Relaxed structures: TiRh3

Shear strain was applied to TiRh3 between [110] and [001]. The strain is the decrease of the right angle between them, in hundredths of a radian. Only the atoms relaxed in the strained cells.

TiRh3 (Pm-3m), relaxed in LAK (VASP):
{"group": "Pm-3m", "cell": {"a": 3.882}, "sites": [["Rh", "3c", 0, 0.5, 0.5], ["Ti", "1a", 0, 0, 0]]}

TiRh3 (Pm-3m), relaxed in HSE06 (VASP):
{"group": "Pm-3m", "cell": {"a": 3.802}, "sites": [["Rh", "3c", 0, 0.5, 0.5], ["Ti", "1a", 0, 0, 0]]}

TiRh3 (Pm-3m), +1.8% shear strain between [110] and [001], relaxed in r2SCAN (VASP):
{"group": "C2/m", "cell": {"a": 5.41, "b": 5.41, "c": 3.825, "beta": 91.03}, "sites": [["Rh", "2b", 0, 0.5, 0], ["Rh", "4f", 0.25, 0.25, 0.5], ["Ti", "2a", 0, 0, 0]]}

TiRh3 (Pm-3m), +1.8% shear strain between [110] and [001], relaxed in PBEsol (VASP):
{"group": "C2/m", "cell": {"a": 5.372, "b": 5.372, "c": 3.799, "beta": 91.03}, "sites": [["Rh", "2b", 0, 0.5, 0], ["Rh", "4f", 0.25, 0.25, 0.5], ["Ti", "2a", 0, 0, 0]]}

TiRh3 (Pm-3m), +1.8% shear strain between [110] and [001], relaxed in LAK (VASP):
{"group": "C2/m", "cell": {"a": 5.491, "b": 5.49, "c": 3.882, "beta": 91.03}, "sites": [["Rh", "2b", 0, 0.5, 0], ["Rh", "4f", 0.25, 0.25, 0.5], ["Ti", "2a", 0, 0, 0]]}

TiRh3 (Pm-3m), +1.8% shear strain between [110] and [001], relaxed in LDA (SIESTA):
{"group": "C2/m", "cell": {"a": 5.34, "b": 5.34, "c": 3.776, "beta": 91.03}, "sites": [["Rh", "2b", 0, 0.5, 0], ["Rh", "4f", 0.25, 0.25, 0.5], ["Ti", "2a", 0, 0, 0]]}

TiRh3 (Pm-3m), +3.6% shear strain between [110] and [001], relaxed in r2SCAN (VASP):
{"group": "C2/m", "cell": {"a": 5.41, "b": 5.41, "c": 3.826, "beta": 92.06}, "sites": [["Rh", "2b", 0, 0.5, 0], ["Rh", "4f", 0.25, 0.25, 0.5], ["Ti", "2a", 0, 0, 0]]}

TiRh3 (Pm-3m), +3.6% shear strain between [110] and [001], relaxed in PBEsol (VASP):
{"group": "C2/m", "cell": {"a": 5.373, "b": 5.372, "c": 3.799, "beta": 92.06}, "sites": [["Rh", "2b", 0, 0.5, 0], ["Rh", "4f", 0.25, 0.25, 0.5], ["Ti", "2a", 0, 0, 0]]}

TiRh3 (Pm-3m), +3.6% shear strain between [110] and [001], relaxed in LAK (VASP):
{"group": "C2/m", "cell": {"a": 5.491, "b": 5.49, "c": 3.883, "beta": 92.06}, "sites": [["Rh", "2b", 0, 0.5, 0], ["Rh", "4f", 0.25, 0.25, 0.5], ["Ti", "2a", 0, 0, 0]]}

TiRh3 (Pm-3m), +3.6% shear strain between [110] and [001], relaxed in LDA (SIESTA):
{"group": "C2/m", "cell": {"a": 5.341, "b": 5.34, "c": 3.777, "beta": 92.06}, "sites": [["Rh", "2b", 0, 0.5, 0], ["Rh", "4f", 0.25, 0.25, 0.5], ["Ti", "2a", 0, 0, 0]]}

TiRh3 (Pm-3m), +5.4% shear strain between [110] and [001], relaxed in r2SCAN (VASP):
{"group": "C2/m", "cell": {"a": 5.412, "b": 5.41, "c": 3.827, "beta": 93.09}, "sites": [["Rh", "2b", 0, 0.5, 0], ["Rh", "4f", 0.25, 0.25, 0.5], ["Ti", "2a", 0, 0, 0]]}

TiRh3 (Pm-3m), +5.4% shear strain between [110] and [001], relaxed in PBEsol (VASP):
{"group": "C2/m", "cell": {"a": 5.374, "b": 5.372, "c": 3.8, "beta": 93.09}, "sites": [["Rh", "2b", 0, 0.5, 0], ["Rh", "4f", 0.25, 0.25, 0.5], ["Ti", "2a", 0, 0, 0]]}

TiRh3 (Pm-3m), +5.4% shear strain between [110] and [001], relaxed in LAK (VASP):
{"group": "C2/m", "cell": {"a": 5.492, "b": 5.49, "c": 3.884, "beta": 93.09}, "sites": [["Rh", "2b", 0, 0.5, 0], ["Rh", "4f", 0.25, 0.25, 0.5], ["Ti", "2a", 0, 0, 0]]}

TiRh3 (Pm-3m), +5.4% shear strain between [110] and [001], relaxed in HSE06 (VASP):
{"group": "C2/m", "cell": {"a": 5.379, "b": 5.377, "c": 3.803, "beta": 93.09}, "sites": [["Rh", "2b", 0, 0.5, 0], ["Rh", "4f", 0.25, 0.25, 0.5], ["Ti", "2a", 0, 0, 0]]}

TiRh3 (Pm-3m), +5.4% shear strain between [110] and [001], relaxed in LDA (SIESTA):
{"group": "C2/m", "cell": {"a": 5.342, "b": 5.34, "c": 3.777, "beta": 93.09}, "sites": [["Rh", "2b", 0, 0.5, 0], ["Rh", "4f", 0.25, 0.25, 0.5], ["Ti", "2a", 0, 0, 0]]}
